Computed properties of Sc2Pd2CuAu (Amm2)

Sc2Pd2CuAu was modelled from ScPdAg (I4mm) by replacing 50% of the Ag by Au in an ordered pattern, then replacing Ag by Cu.

We optimised the atoms and lattice with plane-wave r2SCAN, keeping the symmetry. For comparison we relaxed it with the hybrid HSE06, PBEsol and the machine-learned potential PET-MAD-S 1.6.

Computing times, on virtual CPUs of a shared AMD EPYC server
Method | k-points | One run
r2SCAN | 8×9×9 | 2.4 min on 1 CPU
PBEsol | 8×9×9 | 95 s on 1 CPU
r2SCAN+SOC | 8×9×9 | 2.9 min on 2 CPUs
HSE06 | 7×7×7 | 86 s on 6 CPUs
HSE12s | 7×7×7 | 2 min on 6 CPUs
PET-MAD-S 1.6 | n/a | under 1 s on 1 CPU
One run is the wall time to compute the 6-atom cell from scratch, at fixed geometry with those k-points, plus any analysis of its bands, orbitals and charges, which differs between methods.

HSE06 tends to make a metal's bands too wide and its moments too large, so a GGA is often nearer to measurement. The density of states is a broadened average over interpolated bands, and can be 20% or more from the value at the Fermi level itself.

The crystal is orthorhombic, Amm2 (No. 38), with a = 4.818 Å, b = 4.844 Å, c = 8.633 Å. Its sites are Sc 2a (0, 0, 0.994), 2b (1/2, 0, 0.493); Pd 2a (0, 0, 0.662), 2b (1/2, 0, 0.146); Cu 2b (1/2, 0, 0.820); Au 2a (0, 0, 0.329).

At 0 K, PBEsol finds a vibration that is very soft or unstable.

Formation energy (eV/atom): r2SCAN gives −0.729, HSE06 gives −0.816, PBEsol gives −0.698, PET-MAD-S 1.6 gives −0.734
Volume per atom (Å³): r2SCAN gives 16.79, HSE06 gives 16.96, PBEsol gives 16.38, PET-MAD-S 1.6 gives 16.78
Bulk modulus (GPa): PET-MAD-S 1.6 gives 107
Density of states at E_F (states/eV per atom): r2SCAN gives 0.56, HSE06 gives 0.48, PBEsol gives 0.60
Highest phonon at Γ (cm⁻¹): r2SCAN gives 249, PBEsol gives 252, PET-MAD-S 1.6 gives 249

It has no band gap in r2SCAN. It has none in HSE06 or HSE12s either.